Relaxed structures: Bi3Se4Br

A uniaxial stress strained Bi3Se4Br along [010]. Positive strain is tensile. Indices refer to the conventional cell of the ordered crystal (C2/m). The atoms and the rest of the lattice relaxed, so that the only stress is the imposed one.

Bi3Se4Br (C2/m), unstable to distortion according to a learned potential, relaxed in PBEsol (VASP):
{"group": "C2/m", "cell": {"a": 20.444, "b": 4.057, "c": 11.956, "beta": 115.21}, "sites": [["Bi", "4i", 0.0898, 0, 0.9655], ["Bi", "4i", 0.1481, 0, 0.4111], ["Bi", "4i", 0.1759, 0.5, 0.7413], ["Br", "4i", 0.0438, 0.5, 0.1653], ["Se", "4i", 0.0752, 0, 0.7261], ["Se", "4i", 0.0819, 0.5, 0.4911], ["Se", "4i", 0.1915, 0.5, 0.024], ["Se", "4i", 0.2447, 0.5, 0.3548]]}

Bi3Se4Br (C2/m), -1.6% uniaxial strain along [010], relaxed in PBEsol (VASP):
{"group": "C2/m", "cell": {"a": 20.596, "b": 3.992, "c": 11.987, "beta": 115.25}, "sites": [["Bi", "4i", 0.0898, 0, 0.9663], ["Bi", "4i", 0.1484, 0, 0.4112], ["Bi", "4i", 0.1753, 0.5, 0.7412], ["Br", "4i", 0.0448, 0.5, 0.1654], ["Se", "4i", 0.0743, 0, 0.7266], ["Se", "4i", 0.0816, 0.5, 0.4915], ["Se", "4i", 0.1919, 0.5, 0.0248], ["Se", "4i", 0.2452, 0.5, 0.3549]]}

Bi3Se4Br (C2/m), -0.8% uniaxial strain along [010], relaxed in PBEsol (VASP):
{"group": "C2/m", "cell": {"a": 20.52, "b": 4.025, "c": 11.972, "beta": 115.23}, "sites": [["Bi", "4i", 0.0898, 0, 0.9659], ["Bi", "4i", 0.1483, 0, 0.4111], ["Bi", "4i", 0.1755, 0.5, 0.7412], ["Br", "4i", 0.0444, 0.5, 0.1653], ["Se", "4i", 0.0748, 0, 0.7264], ["Se", "4i", 0.0818, 0.5, 0.4913], ["Se", "4i", 0.1917, 0.5, 0.0244], ["Se", "4i", 0.2449, 0.5, 0.3548]]}

Bi3Se4Br (C2/m), +0.8% uniaxial strain along [010], relaxed in PBEsol (VASP):
{"group": "C2/m", "cell": {"a": 20.369, "b": 4.09, "c": 11.941, "beta": 115.18}, "sites": [["Bi", "4i", 0.0898, 0, 0.965], ["Bi", "4i", 0.148, 0, 0.411], ["Bi", "4i", 0.1762, 0.5, 0.7414], ["Br", "4i", 0.0433, 0.5, 0.1653], ["Se", "4i", 0.0757, 0, 0.7259], ["Se", "4i", 0.0821, 0.5, 0.4908], ["Se", "4i", 0.1913, 0.5, 0.0235], ["Se", "4i", 0.2444, 0.5, 0.3547]]}

Bi3Se4Br (C2/m), +1.6% uniaxial strain along [010], relaxed in PBEsol (VASP):
{"group": "C2/m", "cell": {"a": 20.295, "b": 4.122, "c": 11.926, "beta": 115.16}, "sites": [["Bi", "4i", 0.0897, 0, 0.9645], ["Bi", "4i", 0.1479, 0, 0.411], ["Bi", "4i", 0.1765, 0.5, 0.7414], ["Br", "4i", 0.0429, 0.5, 0.1653], ["Se", "4i", 0.0761, 0, 0.7256], ["Se", "4i", 0.0822, 0.5, 0.4906], ["Se", "4i", 0.1911, 0.5, 0.023], ["Se", "4i", 0.2442, 0.5, 0.3547]]}

Bi3Se4Br (C2/m), +1.6% uniaxial strain along [010], other dimensions held, relaxed in PBEsol (VASP):
{"group": "C2/m", "cell": {"a": 20.447, "b": 4.122, "c": 11.957, "beta": 115.21}, "sites": [["Bi", "4i", 0.0898, 0, 0.9633], ["Bi", "4i", 0.1485, 0, 0.4116], ["Bi", "4i", 0.1765, 0.5, 0.7412], ["Br", "4i", 0.0424, 0.5, 0.1654], ["Se", "4i", 0.0768, 0, 0.7252], ["Se", "4i", 0.083, 0.5, 0.4908], ["Se", "4i", 0.1906, 0.5, 0.0224], ["Se", "4i", 0.2442, 0.5, 0.3547]]}
